Relaxed structures: Fe3Pt

Films of Fe3Pt were cut with (0001) or (10-10) faces. Each has the bulk's composition, and bare surfaces. The in-plane lattice was held at the bulk's, and all atoms relaxed.

Fe3Pt (P63/mmc), spin-polarized, relaxed in r2SCAN:
{"group": "P6_3/mmc", "cell": {"a": 5.223, "c": 8.884}, "sites": [["Fe", "6g", 0, 0.5, 0], ["Fe", "6h", 0.1673, 0.3346, 0.75], ["Pt", "2a", 0, 0, 0], ["Pt", "2c", "1/3", "2/3", 0.25]]}

The (0001) surface of Fe3Pt (P63/mmc), 10.6 Å film, spin-polarized, relaxed in r2SCAN:
20
Lattice="5.2227 0 0 -2.6114 4.523 0 0 0 21.5175" pbc="T T F"
Fe -1.302 2.264 6.331
Fe 1.302 2.264 6.331
Fe 0 4.519 6.331
Pt 0 0 6.391
Pt 2.611 1.508 8.516
Fe 0 1.528 8.561
Fe -1.288 3.759 8.561
Fe 1.288 3.759 8.561
Pt 0 0 10.759
Fe 2.611 0 10.759
Fe -1.306 2.262 10.759
Fe 1.306 2.262 10.759
Fe 1.323 0.764 12.957
Fe 3.899 0.764 12.957
Pt 0 3.015 13.001
Fe 2.611 2.995 12.957
Pt 0 0 15.127
Fe 2.611 0.004 15.187
Fe 1.309 2.259 15.187
Fe 3.913 2.259 15.187

The (10-10) surface of Fe3Pt (P63/mmc), 11.2 Å film, spin-polarized, relaxed in r2SCAN:
40
Lattice="5.2227 0 0 0 8.8848 0 0 0 23.5068" pbc="T T F"
Fe 1.276 6.664 6.855
Fe 3.947 6.664 6.855
Pt 2.611 4.479 7.297
Pt 2.611 8.849 7.297
Fe 0 0.021 7.381
Fe 0 4.421 7.381
Fe 1.274 2.221 7.654
Fe 3.949 2.221 7.654
Pt 0 6.664 9.015
Fe 2.611 6.664 9.192
Fe 1.309 0.007 9.525
Fe 3.914 0.007 9.525
Fe 1.309 4.435 9.525
Fe 3.914 4.435 9.525
Fe 0 2.221 9.88
Pt 2.611 2.221 9.965
Fe 1.302 6.664 11.328
Fe 3.92 6.664 11.328
Pt 0 0 11.753
Fe 2.611 0 11.753
Pt 0 4.442 11.753
Fe 2.611 4.442 11.753
Fe 1.302 2.221 12.178
Fe 3.92 2.221 12.178
Pt 2.611 6.664 13.542
Fe 0 6.664 13.627
Fe 1.309 4.449 13.982
Fe 3.914 4.449 13.982
Fe 1.309 8.878 13.982
Fe 3.914 8.878 13.982
Fe 2.611 2.221 14.315
Pt 0 2.221 14.491
Fe 1.274 6.664 15.853
Fe 3.949 6.664 15.853
Fe 0 4.464 16.126
Fe 0 8.863 16.126
Pt 2.611 0.036 16.21
Pt 2.611 4.406 16.21
Fe 1.276 2.221 16.651
Fe 3.947 2.221 16.651

The (10-10) surface of Fe3Pt (P63/mmc), 11.2 Å film, spin-polarized, relaxed in PBEsol:
40
Lattice="5.181 0 0 0 8.518 0 0 0 23.5068" pbc="T T F"
Fe 1.269 6.388 6.774
Fe 3.912 6.388 6.774
Fe 0 0.029 7.347
Fe 0 4.23 7.347
Pt 2.59 4.265 7.288
Pt 2.59 8.512 7.288
Fe 1.249 2.129 7.843
Fe 3.932 2.129 7.843
Pt 0 6.388 8.934
Fe 2.59 6.388 9.032
Fe 1.294 0.014 9.516
Fe 3.887 0.014 9.516
Fe 1.294 4.245 9.516
Fe 3.887 4.245 9.516
Fe 0 2.129 10.076
Pt 2.59 2.129 10.12
Fe 1.325 6.388 11.161
Fe 3.856 6.388 11.161
Pt 0 0 11.753
Fe 2.59 0 11.753
Pt 0 4.259 11.753
Fe 2.59 4.259 11.753
Fe 1.325 2.129 12.346
Fe 3.856 2.129 12.346
Fe 0 6.388 13.431
Pt 2.59 6.388 13.387
Fe 1.294 4.273 13.991
Fe 3.887 4.273 13.991
Fe 1.294 8.504 13.991
Fe 3.887 8.504 13.991
Fe 2.59 2.129 14.475
Pt 0 2.129 14.572
Fe 1.249 6.388 15.664
Fe 3.932 6.388 15.664
Pt 2.59 0.006 16.218
Fe 0 4.288 16.16
Pt 2.59 4.253 16.218
Fe 0 8.489 16.16
Fe 1.269 2.129 16.733
Fe 3.912 2.129 16.733
